Relaxed structures from a DFT study of Ru on Ba's site in BaTiO3 (P4mm)

They can include metastable forms and reference structures, such as a clean host or a free molecule. Learned potentials proposed many of the starting structures, and made any amorphous part.

A periodic cell (Ba25O78RuTi26, charge +6), relaxed in r2SCAN:
130
Lattice="11.9159 3.972 0 0 11.9159 -4.1134 3.972 0 12.3402" pbc="T T T"
O 0.247 11.613 -3.573
Ti 5.956 9.941 -2.152
Ti 9.998 14.018 -2.174
O 2.001 7.992 -2.087
O 3.922 9.904 -2.075
Ti 9.91 10.024 -2.142
O 0.04 5.977 -2.008
O 5.987 7.907 -2.006
O 7.961 9.893 -2.015
O 5.951 11.899 -2.014
O 9.937 11.865 -1.994
O 7.931 13.875 -2.006
O 2.063 11.876 -1.948
O 11.953 13.827 -1.931
Ti 1.977 9.993 -1.711
Ba 4.002 4.001 -0.008
Ba 7.964 3.972 0.027
Ba 3.984 7.938 0.004
Ba 7.939 7.967 -0.031
Ba 11.967 8.025 0
Ba 4.019 11.938 -0.002
Ba 7.956 11.922 -0.035
Ba 11.881 11.908 0.042
O 2.056 2.01 0.099
O 5.979 2 0.111
O 2.009 6.004 0.127
O 5.968 5.961 0.099
O 2.001 9.923 0.093
O 5.957 9.915 0.082
O 9.931 9.911 0.124
O 9.937 13.892 0.157
O 10.904 5.804 0.751
Ti 2.121 1.971 1.908
O 11.803 5.915 1.929
Ti 5.896 5.954 1.943
Ti 5.974 9.895 1.921
Ti 6.053 1.996 1.956
Ti 1.957 5.933 1.963
O 7.971 5.96 2.038
Ti 9.902 9.948 1.958
Ti 9.91 13.916 1.966
O 3.961 1.988 2.099
O 1.981 3.973 2.1
O 5.974 3.988 2.108
O 3.991 5.969 2.111
O 5.975 7.947 2.093
O 1.991 7.984 2.138
Ti 1.974 9.905 2.15
O 3.969 9.94 2.095
O 7.939 9.935 2.095
O 11.924 9.928 2.118
O 5.97 11.947 2.081
O 9.927 11.908 2.125
O 11.946 13.92 2.127
O 9.842 3.911 2.236
O 9.89 7.933 2.158
Ti 9.785 6.015 2.312
Ba 3.991 11.953 3.898
Ba 7.911 3.949 4.145
Ba 3.979 3.964 4.071
Ba 11.879 3.984 4.132
Ba 3.968 7.905 4.07
Ba 7.944 7.96 4.122
Ba 11.92 7.984 4.103
O 5.956 9.951 4.134
Ba 11.896 11.897 4.084
Ba 7.978 11.952 4.051
O 1.911 1.996 4.169
O 5.969 2.001 4.221
O 9.934 5.979 4.209
O 13.914 9.948 4.242
O 13.939 13.967 4.221
O 5.974 6 4.259
O 9.904 9.947 4.268
O 9.942 13.913 4.252
Ti 6.051 9.873 5.906
Ti 5.962 1.955 6.048
Ti 13.878 5.939 6.01
Ti 5.954 5.898 6.093
Ti 13.948 9.859 6.076
Ti 10.01 9.966 6.095
Ti 13.796 13.81 6.129
Ti 9.915 13.924 6.08
O 3.965 2.019 6.173
O 7.942 2.016 6.238
O 5.956 4.018 6.235
O 9.931 4.009 6.233
O 13.897 3.995 6.189
O 3.973 5.993 6.239
O 7.947 6.012 6.237
Ti 9.922 5.986 6.194
O 11.906 5.993 6.213
O 9.912 7.972 6.234
O 13.902 7.978 6.203
O 11.916 9.963 6.22
O 9.95 11.946 6.243
O 13.958 11.998 6.214
O 11.969 13.974 6.213
O 5.881 8.084 6.296
O 7.848 10.024 6.276
O 4.011 10.171 6.333
O 5.784 11.879 6.38
Ru 4.031 11.897 7.178
Ba 3.989 4.006 8.178
Ba 7.944 3.995 8.195
Ba 11.878 3.986 8.185
Ba 7.968 7.949 8.226
Ba 11.903 7.985 8.195
Ba 11.918 11.915 8.237
O 13.927 5.95 8.272
O 5.963 5.987 8.342
O 9.947 5.974 8.314
Ba 3.937 7.972 8.254
O 9.928 9.929 8.346
O 13.923 9.934 8.347
Ba 7.99 11.94 8.251
O 13.879 13.883 8.331
O 5.934 1.969 8.406
Ti 13.851 6.046 10.052
Ti 6.062 2.128 10.229
Ti 9.85 5.972 10.211
Ti 5.902 6.073 10.171
O 7.94 1.955 10.338
O 5.936 3.956 10.335
O 9.94 3.967 10.339
O 7.979 5.954 10.324
O 12.043 5.883 10.39
O 14.005 7.845 10.386
O 3.992 1.75 10.475
O 14.151 4.03 10.562

A periodic cell (Ba25O78RuTi26, charge +5, atomic moments summing to 0.9 μB), relaxed in r2SCAN:
130
Lattice="11.9159 3.972 0 0 11.9159 -4.1134 3.972 0 12.3402" pbc="T T T"
O 11.956 15.84 -3.568
Ti 9.96 13.963 -2.205
O 1.981 7.987 -2.067
O 3.886 9.922 -2.074
Ti 5.96 9.919 -2.14
Ti 9.92 10.002 -2.138
O 5.951 7.937 -1.988
O 7.939 9.916 -2.004
O 11.927 9.941 -1.991
O 2.025 11.883 -1.964
O 5.945 11.913 -1.998
O 9.934 11.904 -1.997
O 11.951 13.849 -1.977
O 7.955 13.901 -2.009
Ti 1.956 9.973 -1.71
Ba 3.992 3.992 0.014
Ba 7.951 3.975 0.006
Ba 3.987 7.924 0.02
Ba 11.91 7.935 0.004
Ba 7.931 7.951 -0.012
Ba 7.953 11.932 -0.029
Ba 11.871 11.9 0.042
Ba 3.998 11.952 0.009
O 2.034 2.015 0.118
O 5.959 1.98 0.118
O 1.979 5.979 0.113
O 5.964 5.955 0.114
O 9.901 5.984 0.1
O 1.982 9.924 0.097
O 5.93 9.93 0.091
O 9.926 9.922 0.107
O 9.945 13.916 0.149
Ti 1.953 1.954 1.92
Ti 9.984 5.916 1.899
Ti 5.962 9.917 1.926
Ti 9.914 9.907 1.944
Ti 5.967 1.985 1.96
Ti 1.984 5.928 1.95
Ti 5.99 5.955 1.951
Ti 9.907 13.914 1.965
O 3.974 1.987 2.119
O 1.985 3.98 2.104
O 5.962 3.976 2.112
O 9.886 3.971 2.146
O 3.962 5.96 2.114
O 7.933 5.955 2.108
O 11.914 6.009 2.148
O 5.956 7.942 2.101
O 9.924 7.947 2.107
O 1.98 7.967 2.132
O 3.961 9.927 2.105
O 7.934 9.922 2.092
O 11.91 9.921 2.114
O 5.97 11.926 2.094
O 9.925 11.917 2.123
O 11.946 13.907 2.14
Ti 1.961 9.913 2.153
Ba 3.976 11.956 3.922
Ba 3.969 3.956 4.084
Ba 7.949 3.978 4.099
Ba 11.87 4.016 4.127
Ba 3.969 7.883 4.07
Ba 7.994 7.894 4.059
Ba 11.906 7.941 4.101
O 5.952 9.937 4.147
Ba 7.98 11.93 4.055
Ba 11.881 11.872 4.086
O 5.974 2.001 4.235
O 13.936 13.925 4.222
O 1.975 1.985 4.256
O 5.953 5.983 4.27
O 9.926 5.964 4.276
O 9.895 9.935 4.272
O 13.899 9.932 4.258
O 9.934 13.904 4.266
Ti 6.054 9.839 5.914
Ti 5.964 1.974 6.054
Ti 5.962 5.889 6.094
Ti 13.877 5.948 6.068
Ti 9.919 5.967 6.096
Ti 9.996 9.931 6.102
Ti 13.938 9.857 6.084
Ti 13.792 13.784 6.116
Ti 9.907 13.896 6.089
O 3.985 2.002 6.221
O 7.945 2.002 6.245
O 5.96 3.994 6.246
O 13.896 3.963 6.228
O 13.897 7.96 6.246
O 11.904 9.956 6.24
O 13.95 11.967 6.22
O 11.963 13.952 6.213
O 9.932 3.986 6.258
O 3.962 5.973 6.252
O 7.92 5.996 6.251
O 11.919 5.977 6.256
O 5.886 8.049 6.299
O 9.902 7.979 6.253
O 7.845 10.012 6.292
O 9.937 11.943 6.252
O 4.021 10.122 6.392
O 5.767 11.852 6.419
Ru 3.986 11.898 7.152
Ba 3.967 3.977 8.202
Ba 7.949 3.993 8.198
Ba 11.879 4.001 8.205
Ba 7.968 7.928 8.231
Ba 11.901 7.954 8.208
Ba 11.896 11.901 8.242
Ba 3.944 7.944 8.254
Ba 7.96 11.934 8.274
O 13.87 13.859 8.322
O 5.942 1.949 8.421
O 13.935 5.926 8.398
O 5.948 5.968 8.366
O 9.913 5.97 8.378
O 9.914 9.93 8.361
O 13.911 9.948 8.36
Ti 6.06 2.109 10.236
Ti 9.853 5.949 10.217
Ti 5.916 6.039 10.194
Ti 13.789 6.067 10.222
O 5.915 3.937 10.346
O 11.948 5.904 10.339
O 13.954 7.908 10.338
O 7.929 1.94 10.354
O 9.917 3.958 10.354
O 7.937 5.951 10.353
O 3.997 1.739 10.485
O 14.151 3.95 10.465

A periodic cell (Ba11O36RuTi12, charge +1, atomic moments summing to 0.9 μB), relaxed in r2SCAN:
60
Lattice="-3.972 -7.944 -4.1134 3.972 -7.944 4.1134 -7.944 3.972 4.1134" pbc="T T T"
Ti -5.87 -6.043 -2.186
O -1.955 -11.95 -1.988
O -3.97 -9.965 -1.965
O -5.987 -7.928 -1.953
O -1.966 -7.94 -1.971
O -7.961 -5.945 -1.987
O -3.97 -5.904 -1.966
O -1.952 -3.919 -1.998
Ba -0.034 -11.937 -0.016
Ba -3.987 -7.938 -0.039
Ba -0.028 -7.937 -0.015
Ba -7.955 -3.98 -0.004
Ba -4.002 -3.984 -0.007
Ba -0.037 -3.953 -0.021
O -1.999 -13.886 0.123
O -2.007 -9.918 0.144
O -9.934 -5.976 0.119
O -5.971 -5.968 0.147
O -2.003 -5.954 0.13
O -5.975 -1.965 0.131
O -2.003 -1.99 0.107
O -5.968 -9.941 0.188
Ti -10.019 -5.883 1.921
Ti -9.958 -2.042 1.927
Ti -1.965 -1.972 1.909
Ti -2.003 -9.972 1.973
Ti 1.885 -9.98 1.978
Ti -5.885 -9.881 2.009
Ti -2.056 -5.99 1.96
Ti -6.038 -5.949 1.972
Ti 1.867 -5.894 1.982
Ti -5.983 -1.999 1.963
O -1.993 -11.875 2.123
O -3.991 -9.924 2.142
O -0.004 -9.902 2.119
O -6.017 -7.972 2.149
O -1.998 -7.918 2.136
O -3.98 -5.967 2.121
O -0.001 -5.957 2.125
O -7.945 -5.948 2.12
O -5.971 -3.961 2.108
O -1.997 -3.942 2.106
O -7.961 -1.984 2.116
O -3.997 -1.951 2.102
O -6.022 0.045 2.135
O 2.037 -7.936 2.249
O -6.033 -11.907 2.274
Ba -3.974 -3.953 3.982
Ba -3.971 -7.918 4.119
Ba 0.01 -7.946 4.111
Ba -0.017 -3.967 4.101
Ba -3.98 -0.014 4.11
O -5.955 -9.899 4.238
O -5.968 -5.927 4.256
O -1.997 -5.921 4.279
O -5.969 -1.999 4.258
Ti -1.884 -5.999 6.113
O -3.99 -5.735 6.307
O -3.987 -2.191 6.314
Ru -3.997 -3.966 7.14

A periodic cell (Ba11O36RuTi12, charge +6), relaxed in r2SCAN:
60
Lattice="-3.972 -7.944 -4.1134 3.972 -7.944 4.1134 -7.944 3.972 4.1134" pbc="T T T"
O -3.76 -8.194 -3.657
Ti -6.174 -5.776 -2.271
O -4.635 -6.847 -2.058
O -3.892 -9.997 -1.972
O -5.791 -7.791 -1.973
O -1.998 -4.04 -1.991
O -1.863 -7.995 -1.908
O -8.061 -5.907 -1.939
Ti -1.949 -9.873 -1.689
O -2.136 -13.754 0.037
Ba -7.874 -7.963 -0.007
O -1.984 -5.984 0.037
Ba -7.946 -3.986 0.044
Ba -3.96 -4.04 -0.007
O -5.902 -1.978 0.044
O -1.941 -9.982 0.104
Ba -3.961 -7.985 0.103
O -1.936 -2.057 0.071
O -5.97 -9.944 0.218
O -5.99 -5.941 0.185
Ti -1.831 -2.076 1.848
Ti -2.004 -5.982 1.888
Ti 1.904 -10.103 1.971
Ti -5.853 -9.852 2.026
O -9.842 -7.915 2.006
Ti -5.995 -5.963 1.966
O 0.062 -5.987 2.023
O -1.936 -3.972 2.049
Ti -9.646 -2.086 1.996
Ti -5.805 -2.022 1.968
O -1.882 -11.929 2.128
O -3.939 -10.012 2.147
O 0.051 -9.928 2.107
O -5.971 -7.987 2.148
O -1.94 -8.001 2.084
O -7.945 -5.979 2.1
O -3.907 -5.987 2.077
O -5.901 -3.921 2.085
O -7.85 -1.983 2.102
O -3.895 -1.888 2.051
O -5.97 0.05 2.105
Ti -1.956 -9.884 2.174
O -7.904 -10.178 2.292
Ba -3.943 -3.955 3.9
Ba 0.141 -7.974 4.04
Ba -7.9 -8.043 4.115
Ba -3.973 -7.957 4.077
O -1.935 -5.991 4.084
Ba -0.063 -3.913 4.063
Ba -7.886 -0.004 4.087
Ba -7.822 -3.972 4.154
O -5.853 -1.988 4.221
O -5.901 -9.958 4.306
O -5.912 -5.977 4.27
Ti -1.928 -6.088 5.843
Ti -6.029 -1.842 6.073
O -3.9 -5.832 6.3
O -2.15 -4.054 6.312
O -5.682 -4.007 6.344
Ru -3.911 -4.048 7.091

A periodic cell (Ba25O78RuTi26, charge +6), relaxed in r2SCAN:
130
Lattice="11.9159 3.972 0 0 11.9159 -4.1134 3.972 0 12.3402" pbc="T T T"
O 0.163 11.715 -3.631
Ti 5.928 9.936 -2.156
Ti 9.908 9.926 -2.161
Ti 10.023 13.803 -2.201
O 1.969 7.974 -2.061
O 3.889 9.93 -2.076
O 5.929 7.947 -2.002
O 7.942 9.931 -2.022
O 11.898 9.935 -1.988
O 5.975 11.942 -2.007
O 9.93 11.94 -2.013
O 11.948 13.84 -1.958
O 8.022 14.02 -2.012
O 2.032 11.884 -1.918
Ti 1.96 9.998 -1.699
Ba 7.84 8.011 -0.072
Ba 3.971 3.991 -0.006
Ba 7.941 3.979 -0.028
O 9.776 6.083 0.024
Ba 3.949 7.92 0.014
Ba 11.908 7.929 -0.012
Ba 4.015 11.933 0.026
Ba 7.937 11.932 -0.036
Ba 11.88 11.891 0.043
O 5.977 1.993 0.125
O 1.949 5.948 0.142
O 5.928 5.953 0.111
O 1.982 9.911 0.105
O 5.903 9.944 0.089
O 9.912 9.926 0.104
O 9.93 13.915 0.147
O 2.011 1.984 0.162
Ti 9.677 6.141 1.834
Ti 5.87 5.948 1.946
Ti 5.942 9.9 1.93
Ti 9.885 9.988 1.935
Ti 2.189 1.945 1.972
Ti 6.077 2.017 1.958
Ti 1.911 5.915 1.975
Ti 9.888 13.939 1.972
O 3.985 1.991 2.114
O 1.85 3.877 2.134
O 5.942 3.968 2.11
O 11.273 5.14 2.118
O 3.926 5.915 2.118
O 7.851 5.951 2.117
O 1.966 7.944 2.137
O 5.911 7.945 2.088
O 9.971 7.941 2.117
O 3.938 9.931 2.11
O 7.926 9.906 2.079
O 11.89 9.921 2.121
O 5.958 11.94 2.087
O 9.902 11.9 2.114
O 10.124 4.175 2.171
Ti 1.96 9.887 2.175
O 11.925 13.888 2.155
Ba 3.958 11.965 3.9
Ba 3.965 3.963 4.095
Ba 7.951 4.007 4.113
Ba 3.946 7.877 4.067
Ba 7.943 7.924 4.084
Ba 11.869 7.938 4.127
O 5.942 9.934 4.12
Ba 7.953 11.938 4.054
Ba 11.862 11.876 4.091
O 1.916 1.975 4.199
O 5.98 2.009 4.215
O 13.876 9.914 4.242
O 13.918 13.921 4.211
Ba 11.887 3.946 4.282
O 5.928 5.983 4.266
O 9.865 6.012 4.313
O 9.871 9.934 4.266
O 9.913 13.901 4.255
Ti 6.032 9.843 5.889
Ti 5.964 1.965 6.039
Ti 5.949 5.886 6.091
Ti 13.864 5.942 6.05
Ti 9.884 5.993 6.11
Ti 13.924 9.849 6.071
Ti 9.976 9.936 6.092
Ti 13.782 13.782 6.109
Ti 9.892 13.903 6.077
O 3.958 2.008 6.183
O 7.929 2.002 6.24
O 5.944 3.998 6.23
O 13.881 3.971 6.226
O 3.936 5.967 6.239
O 11.907 5.983 6.25
O 13.878 7.955 6.227
O 11.883 9.946 6.221
O 9.921 11.948 6.245
O 13.928 11.963 6.207
O 11.954 13.956 6.209
O 9.906 3.977 6.263
O 7.889 6 6.263
O 9.875 7.99 6.267
O 5.871 8.052 6.279
O 7.821 10.016 6.282
O 4 10.11 6.321
O 5.757 11.859 6.347
Ru 3.993 11.874 7.108
Ba 3.957 3.965 8.185
Ba 7.923 3.992 8.199
Ba 11.867 4.003 8.207
Ba 3.953 7.922 8.222
Ba 7.942 7.94 8.233
Ba 11.875 7.951 8.193
Ba 7.969 11.934 8.248
Ba 11.887 11.888 8.215
O 13.899 9.951 8.347
O 13.892 13.852 8.325
O 5.921 1.962 8.416
O 13.925 5.934 8.391
O 5.921 5.965 8.362
O 9.881 5.972 8.365
O 9.896 9.945 8.352
Ti 6.038 2.109 10.232
Ti 5.901 6.047 10.187
Ti 9.828 5.956 10.198
Ti 13.759 6.07 10.218
O 7.911 5.944 10.349
O 11.919 5.915 10.304
O 13.933 7.941 10.306
O 7.915 1.945 10.36
O 5.893 3.935 10.353
O 9.905 3.962 10.351
O 3.979 1.754 10.503
O 14.134 3.963 10.47

A periodic cell (Ba11O36RuTi12, charge +6), relaxed in r2SCAN:
60
Lattice="-3.972 -7.944 -4.1134 3.972 -7.944 4.1134 -7.944 3.972 4.1134" pbc="T T T"
O -3.961 -7.777 -3.519
Ti -5.8 -5.972 -2.211
O -5.939 -7.875 -1.987
O -3.872 -5.862 -2.042
O -3.919 -9.905 -1.932
Ti -1.915 -5.992 -1.732
O -1.52 -1.593 -0.192
Ba -7.936 -7.869 -0.062
Ba -3.887 -11.899 -0.043
Ba -3.936 -7.898 0
Ba -7.926 -3.97 0.017
Ba -3.972 -3.961 0.032
O -1.997 -13.832 0.121
O -9.935 -5.919 0.11
O -1.93 -5.926 0.07
O -5.956 -1.937 0.086
O -1.96 -9.892 0.195
O -5.92 -5.95 0.158
Ti -5.904 -9.87 1.806
Ti -9.931 -5.831 1.919
Ti -5.901 -1.956 1.907
Ti -1.943 -10 2
Ti -6.009 -5.862 1.968
O -1.941 -3.793 1.959
O -7.986 -1.932 2.021
O -3.947 -1.905 1.989
O -3.991 -13.807 2.093
O -1.948 -11.861 2.141
O -4.102 -10.01 2.149
O 0.064 -9.892 2.147
O -6.048 -8.092 2.148
O -9.837 -7.923 2.104
O -1.966 -7.873 2.135
Ti -2.01 -6.038 2.132
O -7.912 -5.934 2.107
O -3.905 -5.946 2.1
O 0.064 -5.944 2.082
O -9.84 -3.911 2.148
O -5.949 -3.935 2.081
Ti -1.833 -1.932 2.068
O -9.874 0.019 2.068
O -5.974 0.083 2.054
O -6.255 -11.916 2.379
O -7.909 -10.242 2.401
Ba -3.968 -3.92 3.904
Ba -7.966 -7.942 4.088
Ba -3.959 -7.935 4.08
Ba 0.112 -7.933 4.097
Ba -7.882 -3.968 4.131
O -1.998 -1.99 4.099
Ba -7.882 0.069 4.111
O -5.916 -5.935 4.211
O -1.944 -5.864 4.152
O -5.881 -1.941 4.238
Ti -6.041 -6.1 6.044
Ti -1.822 -6.026 6.05
Ti -6.037 -1.814 6.066
O -3.921 -5.754 6.174
O -5.718 -3.908 6.251
Ru -4.109 -4.154 7.208

A periodic cell (Ba11O36RuTi12, charge +3, atomic moments summing to 0.9 μB), relaxed in r2SCAN:
60
Lattice="-3.972 -7.944 -4.1134 3.972 -7.944 4.1134 -7.944 3.972 4.1134" pbc="T T T"
Ti -5.833 -6.054 -2.184
O -5.977 -7.936 -1.983
O -8.018 -5.942 -1.958
O -3.967 -5.917 -1.977
O -3.972 -9.994 -1.868
O -1.942 -7.933 -1.855
Ti -2.011 -9.836 -1.788
Ba 0.005 -11.984 0.017
Ba -3.991 -7.907 -0.004
Ba -7.99 -4.004 -0.015
Ba -3.946 -3.984 -0.006
O -5.976 -1.967 0.046
O -2.028 -13.843 0.137
O -1.959 -9.944 0.053
O -5.976 -5.966 0.126
O -1.965 -5.934 0.13
O -10.694 -5.209 0.058
O -1.901 -2.01 0.118
O -6.022 -9.901 0.164
Ti -5.992 -5.928 1.937
Ti -9.91 -2.063 1.948
Ti -5.941 -2.019 1.923
Ti -1.879 -1.975 1.928
Ti -5.906 -9.84 1.974
Ti -2.012 -5.986 1.951
O -8.044 -5.949 2.011
Ti 1.944 -5.882 2.023
O -1.976 -11.84 2.121
Ti -1.995 -9.962 2.1
O -3.996 -9.943 2.09
O 0.03 -9.878 2.114
O -9.874 -7.955 2.068
O -6.054 -7.972 2.135
O -2 -7.961 2.082
O -4.008 -5.984 2.091
O 0.08 -6.033 2.106
O -5.989 -3.972 2.064
O -1.965 -3.993 2.117
O -7.924 -1.981 2.112
O -4.019 -1.978 2.051
O -9.888 0.027 2.093
O -6 0.03 2.141
O -7.887 -10.259 2.379
Ba -3.972 -3.961 3.949
Ba -3.998 -7.951 4.081
Ba 0.109 -7.989 4.091
O -1.932 -6.026 4.131
Ba -0.007 -3.987 4.12
Ba -7.909 -3.928 4.125
Ba -7.935 0.015 4.111
Ba -3.972 -0.015 4.066
O -5.919 -9.984 4.249
O -5.996 -5.929 4.23
O -5.875 -2.042 4.307
Ti -1.882 -6.076 5.916
Ti -6.037 -6.059 6.061
O -3.948 -5.855 6.154
O -2.101 -4.009 6.16
O -5.625 -4.026 6.466
Ru -3.758 -4.205 7.195

A periodic cell (Ba11O36RuTi12, charge +6), relaxed in HSE06:
60
Lattice="-3.972 -7.944 -4.1134 3.972 -7.944 4.1134 -7.944 3.972 4.1134" pbc="T T T"
O -3.76 -8.227 -3.689
O -4.119 -6.02 -2.126
O -3.872 -10.053 -1.961
O -1.89 -8.037 -1.93
Ti -6.102 -5.827 -1.788
Ti -2 -9.892 -1.695
Ba -4.007 -7.918 -0.039
Ba -3.94 -3.961 -0.015
Ba -0.058 -3.968 -0.034
Ba -8.009 -3.95 0.042
O -5.965 -1.973 0.032
O -1.96 -9.994 0.075
O -5.983 -5.981 0.103
O -2.009 -5.982 0.068
O -1.987 -2.041 0.104
O -5.955 -10.014 0.197
O -1.015 -14.083 0.841
Ti -2.089 -5.906 1.888
Ti -9.776 -2.079 1.922
Ti -5.882 -2.033 1.908
Ti -1.844 -1.89 1.877
Ti -5.853 -9.835 1.962
O -7.941 -6.003 2.028
Ti -6.061 -5.922 2.004
O -5.996 -4 2.042
O -4.074 -2.021 2.031
O -3.963 -9.983 2.104
O 0.045 -9.924 2.088
Ti -2.026 -9.837 2.15
O -1.979 -8.056 2.076
O -9.82 -8.02 2.079
O -6.001 -7.999 2.091
O 0.175 -6.062 2.123
O -3.961 -6 2.055
O -1.947 -4.086 2.078
O -7.965 -2.002 2.084
O -9.89 0.031 2.076
O -6.022 0.059 2.112
O -4.027 1.984 2.079
O -2.052 -11.976 2.176
O -2.084 -0.156 2.221
Ba -3.954 -3.979 3.845
Ba -7.897 -7.98 4.117
Ba 0.148 -7.998 4.08
Ba -4.013 -7.945 4.051
O -1.953 -6.028 4.108
Ba -7.928 -3.953 4.122
Ba -0.025 -3.977 4.066
O -5.928 -2.009 4.127
Ba -3.939 -0.084 4.078
O -5.952 -5.936 4.206
O -5.889 -9.939 4.271
Ti -1.915 -6.107 5.839
Ti -6.002 -1.902 5.892
Ti -6.071 -6.096 6.044
O -3.91 -5.778 6.274
O -2.144 -4.077 6.33
O -5.669 -3.961 6.377
O -3.93 -2.272 6.357
Ru -3.897 -4.05 7.081

A periodic cell (Ba11O36RuTi12, charge +5, net moment 1 μB), relaxed in HSE06:
60
Lattice="-3.972 -7.944 -4.1134 3.972 -7.944 4.1134 -7.944 3.972 4.1134" pbc="T T T"
O -3.916 -8.044 -3.639
Ti -5.789 -6.135 -2.204
O -3.847 -9.988 -2.083
O -1.894 -8.063 -1.96
O -5.967 -7.954 -1.964
O -3.922 -5.96 -1.965
O -8.039 -5.931 -1.949
Ti -1.789 -9.933 -1.688
Ba -3.942 -7.967 -0.034
Ba -3.922 -4.071 -0.024
Ba -7.92 -4.037 -0.002
O -1.905 -9.983 0.083
O -1.924 -6.001 0.135
O -2.03 -2.069 0.072
O -5.94 -2.001 0.054
O -2 -13.859 0.165
O -5.935 -9.971 0.213
O -5.939 -6.006 0.16
Ti -2.065 -2.05 1.835
Ti -1.984 -6.107 1.925
Ti -5.896 -5.983 1.922
Ti -9.903 -2.125 1.915
Ti -5.987 -2.066 1.913
Ti -5.812 -9.851 1.969
O -1.933 -11.852 2.143
Ti -1.94 -10.066 2.149
O -3.934 -9.991 2.105
O 0.049 -9.92 2.1
O -5.964 -8.007 2.131
O -9.884 -7.92 2.056
O -1.949 -7.932 2.091
O -7.928 -6.011 2.077
O -3.95 -5.992 2.077
O 0.111 -6.016 2.095
O -5.934 -3.981 2.067
O -1.872 -3.896 2.102
O -7.871 -2.042 2.105
O -3.96 -1.992 2.061
O -9.848 -0.017 2.089
O -6 0.033 2.12
Ba -3.934 -3.98 3.874
Ba -3.909 -0.06 4.048
Ba -7.868 -8.084 4.144
Ba -3.961 -7.977 4.075
Ba 0.111 -7.985 4.062
O -1.942 -5.974 4.139
Ba -7.841 -3.967 4.138
Ba 0.022 -4.019 4.132
Ba -7.976 -0.054 4.072
O -5.845 -9.967 4.284
O -5.906 -5.968 4.288
O -5.879 -2.013 4.279
Ti -1.862 -6.104 5.89
Ti -6.035 -6.131 6.075
Ti -6.025 -1.878 6.061
O -5.664 -3.988 6.343
O -3.9 -5.784 6.379
O -2.162 -4.061 6.381
O -3.907 -2.257 6.382
Ru -3.927 -4.023 7.105

A periodic cell (Ba11O36RuTi12, charge +4), relaxed in HSE06:
60
Lattice="-3.972 -7.944 -4.1134 3.972 -7.944 4.1134 -7.944 3.972 4.1134" pbc="T T T"
O -3.897 -8.025 -3.651
Ti -5.784 -6.104 -2.2
O -3.858 -10.035 -1.978
O -5.973 -7.961 -1.963
O -3.929 -5.937 -1.966
O -8.034 -5.938 -1.947
Ti -1.964 -9.918 -1.71
Ba -3.952 -7.943 -0.041
Ba -7.919 -4.019 -0.006
Ba -3.918 -4.038 -0.011
O -5.941 -1.994 0.044
O -1.927 -9.977 0.061
O -5.951 -5.998 0.144
O -1.931 -6.001 0.128
O -1.963 -2.072 0.126
O -1.994 -13.864 0.164
O -5.94 -9.983 0.196
Ti -2.029 -6.054 1.917
Ti -6 -5.973 1.908
Ti -9.873 -2.123 1.903
Ti -5.924 -2.06 1.921
Ti -1.858 -2.037 1.872
Ti -5.814 -9.848 1.96
O -9.825 -7.969 2.046
O -7.954 -6.004 2.034
O -1.936 -11.843 2.131
O -3.946 -9.987 2.103
O 0.067 -9.915 2.106
O -5.982 -8.012 2.112
O -1.953 -7.978 2.089
O -3.947 -6.011 2.07
O 0.117 -6.031 2.086
O -5.951 -3.991 2.055
O -1.931 -3.988 2.092
O -7.885 -2.025 2.099
O -4.008 -1.993 2.057
O -9.84 0.002 2.095
O -6 0.042 2.129
Ti -1.948 -10.016 2.152
O -9.82 -4.054 2.154
Ba -3.939 -3.981 3.838
Ba -3.914 -0.071 4.032
Ba -7.895 -8.059 4.129
Ba -3.958 -7.976 4.066
Ba 0.135 -8.001 4.076
O -1.938 -5.996 4.138
Ba -7.881 -3.97 4.114
Ba 0.023 -4.019 4.095
Ba -7.956 -0.064 4.085
O -5.85 -9.948 4.262
O -5.914 -5.97 4.272
O -5.884 -2.034 4.257
Ti -1.856 -6.103 5.886
Ti -6.022 -1.885 6.049
Ti -6.028 -6.125 6.056
O -5.655 -4.007 6.345
O -3.89 -5.787 6.371
O -2.153 -4.064 6.367
O -3.903 -2.268 6.362
Ru -3.913 -4.025 7.095

A periodic cell (Ba11O36RuTi12, charge +3, net moment 1 μB), relaxed in HSE06:
60
Lattice="-3.972 -7.944 -4.1134 3.972 -7.944 4.1134 -7.944 3.972 4.1134" pbc="T T T"
Ti -5.868 -6.085 -2.15
O -1.935 -11.982 -2.004
O -1.95 -7.911 -1.992
O -8.007 -5.904 -1.975
O -3.937 -5.908 -1.975
O -1.958 -3.904 -1.982
O -3.907 -9.956 -1.814
O -5.977 -7.887 -1.814
Ba -0.093 -12.013 -0.058
Ba -0.053 -7.921 -0.053
Ba -3.909 -11.964 -0.01
Ba -3.948 -7.925 0.027
Ba -7.994 -4.001 -0.03
Ba -3.987 -4.001 0.028
Ba -0.057 -3.922 -0.022
O -1.976 -5.963 0.147
O -5.97 -1.975 0.134
O -1.089 -1.09 0.104
O -2.022 -13.955 0.198
O -1.948 -9.929 0.208
O -10.008 -5.994 0.155
O -5.95 -5.941 0.154
Ti -2.038 -6.053 1.946
Ti -10.057 -5.877 1.913
Ti -6.082 -5.884 1.937
Ti -10.027 -2.079 1.895
Ti -6.077 -1.978 1.93
Ti -1.938 -10.025 1.979
O -1.923 -3.839 2.03
O -3.818 -1.939 2.014
O -1.961 -11.863 2.144
O -4.081 -10.012 2.112
Ti -5.914 -9.884 2.113
O -6.063 -8.086 2.08
O -1.984 -7.917 2.142
O -3.93 -5.967 2.118
O 0.055 -5.998 2.093
O -7.93 -5.948 2.077
O -5.961 -3.967 2.101
O -7.909 -1.971 2.092
O -5.992 0.034 2.085
O 0.058 -9.903 2.163
Ti -1.983 -1.994 2.371
Ba -3.995 -3.997 3.927
Ba -3.942 -7.953 4.047
Ba 0.075 -7.969 4.107
O -6.027 -6.05 4.102
Ba -4.022 0.045 4.098
O -5.932 -9.885 4.218
O -1.944 -5.909 4.245
O -2.059 -2.077 4.223
O -5.926 -1.963 4.206
Ti -6.069 -6.094 5.857
Ti -1.88 -6.04 6.04
Ti -6.062 -1.895 6.008
O -4.037 -5.846 6.142
O -5.844 -4.029 6.142
O -2.32 -4.05 6.438
O -4.043 -2.322 6.43
Ru -4.187 -4.185 7.126
